Relaxed structures: WMoGeSi3

In WMoGeSi3, every Mo atom was replaced by V or Ta. Each began in the structure of WMoGeSi3, and the atoms and the lattice relaxed within its symmetry.

WMoGeSi3 (Amm2), relaxed in r2SCAN (our DFT code):
{"group": "Amm2", "cell": {"a": 4.579, "b": 4.576, "c": 7.901}, "sites": [["Ge", "2b", 0.5, 0, 0.1662], ["Mo", "2b", 0.5, 0, 0.5005], ["Si", "2a", 0, 0, 0.3381], ["Si", "2a", 0, 0, 0.6636], ["Si", "2b", 0.5, 0, 0.8352], ["W", "2a", 0, 0, 0.9963]]}

WMoGeSi3 (Amm2), relaxed in LDA (GPAW):
{"group": "Amm2", "cell": {"a": 4.538, "b": 4.535, "c": 7.863}, "sites": [["Ge", "2b", 0.5, 0, 0.8337], ["Mo", "2b", 0.5, 0, 0.4994], ["Si", "2a", 0, 0, 0.3361], ["Si", "2a", 0, 0, 0.6622], ["Si", "2b", 0.5, 0, 0.1651], ["W", "2a", 0, 0, 0.0036]]}

WMoGeSi3 (Amm2), relaxed in r2SCAN+SOC (our DFT code):
{"group": "Amm2", "cell": {"a": 4.579, "b": 4.576, "c": 7.899}, "sites": [["Ge", "2b", 0.5, 0, 0.1662], ["Mo", "2b", 0.5, 0, 0.5005], ["Si", "2a", 0, 0, 0.3381], ["Si", "2a", 0, 0, 0.6636], ["Si", "2b", 0.5, 0, 0.8352], ["W", "2a", 0, 0, 0.9963]]}

WMoGeSi3 (Amm2), relaxed in HSE06 (our DFT code):
{"group": "Amm2", "cell": {"a": 4.563, "b": 4.564, "c": 7.887}, "sites": [["Ge", "2b", 0.5, 0, 0.1658], ["Mo", "2b", 0.5, 0, 0.5004], ["Si", "2a", 0, 0, 0.3386], ["Si", "2a", 0, 0, 0.663], ["Si", "2b", 0.5, 0, 0.836], ["W", "2a", 0, 0, 0.9963]]}

WMoGeSi3 (Amm2), relaxed in HSEsol (our DFT code):
{"group": "Amm2", "cell": {"a": 4.538, "b": 4.539, "c": 7.849}, "sites": [["Ge", "2b", 0.5, 0, 0.1657], ["Mo", "2b", 0.5, 0, 0.5004], ["Si", "2a", 0, 0, 0.3384], ["Si", "2a", 0, 0, 0.6631], ["Si", "2b", 0.5, 0, 0.8358], ["W", "2a", 0, 0, 0.9965]]}

WVGeSi3 (Amm2), relaxed in r2SCAN (our DFT code):
{"group": "Amm2", "cell": {"a": 4.531, "b": 4.532, "c": 7.864}, "sites": [["Ge", "2b", 0.5, 0, 0.1685], ["Si", "2a", 0, 0, 0.3397], ["Si", "2a", 0, 0, 0.662], ["Si", "2b", 0.5, 0, 0.8326], ["V", "2b", 0.5, 0, 0.5005], ["W", "2a", 0, 0, 0.9968]]}

WVGeSi3 (Amm2), relaxed in HSE06 (our DFT code):
{"group": "Amm2", "cell": {"a": 4.514, "b": 4.517, "c": 7.859}, "sites": [["Ge", "2b", 0.5, 0, 0.1684], ["Si", "2a", 0, 0, 0.3399], ["Si", "2a", 0, 0, 0.6616], ["Si", "2b", 0.5, 0, 0.8328], ["V", "2b", 0.5, 0, 0.5005], ["W", "2a", 0, 0, 0.9967]]}

WTaGeSi3 (Amm2), relaxed in r2SCAN (our DFT code):
{"group": "Amm2", "cell": {"a": 4.623, "b": 4.626, "c": 8.044}, "sites": [["Ge", "2b", 0.5, 0, 0.1674], ["Si", "2a", 0, 0, 0.3372], ["Si", "2a", 0, 0, 0.6646], ["Si", "2b", 0.5, 0, 0.8339], ["Ta", "2b", 0.5, 0, 0.5003], ["W", "2a", 0, 0, 0.9966]]}

WTaGeSi3 (Amm2), relaxed in LDA (GPAW):
{"group": "Amm2", "cell": {"a": 4.582, "b": 4.583, "c": 8.007}, "sites": [["Ge", "2b", 0.5, 0, 0.1673], ["Si", "2a", 0, 0, 0.3369], ["Si", "2a", 0, 0, 0.6648], ["Si", "2b", 0.5, 0, 0.8338], ["Ta", "2b", 0.5, 0, 0.5003], ["W", "2a", 0, 0, 0.9968]]}

WTaGeSi3 (Amm2), relaxed in r2SCAN+SOC (our DFT code):
{"group": "Amm2", "cell": {"a": 4.623, "b": 4.626, "c": 8.041}, "sites": [["Ge", "2b", 0.5, 0, 0.1675], ["Si", "2a", 0, 0, 0.3372], ["Si", "2a", 0, 0, 0.6646], ["Si", "2b", 0.5, 0, 0.8339], ["Ta", "2b", 0.5, 0, 0.5003], ["W", "2a", 0, 0, 0.9966]]}

WTaGeSi3 (Amm2), relaxed in HSE06 (our DFT code):
{"group": "Amm2", "cell": {"a": 4.611, "b": 4.615, "c": 8.051}, "sites": [["Ge", "2b", 0.5, 0, 0.1677], ["Si", "2a", 0, 0, 0.3368], ["Si", "2a", 0, 0, 0.6649], ["Si", "2b", 0.5, 0, 0.8338], ["Ta", "2b", 0.5, 0, 0.5003], ["W", "2a", 0, 0, 0.9966]]}

WTaGeSi3 (Amm2), relaxed in HSEsol (our DFT code):
{"group": "Amm2", "cell": {"a": 4.585, "b": 4.588, "c": 8.011}, "sites": [["Ge", "2b", 0.5, 0, 0.1675], ["Si", "2a", 0, 0, 0.3367], ["Si", "2a", 0, 0, 0.665], ["Si", "2b", 0.5, 0, 0.8337], ["Ta", "2b", 0.5, 0, 0.5003], ["W", "2a", 0, 0, 0.9969]]}
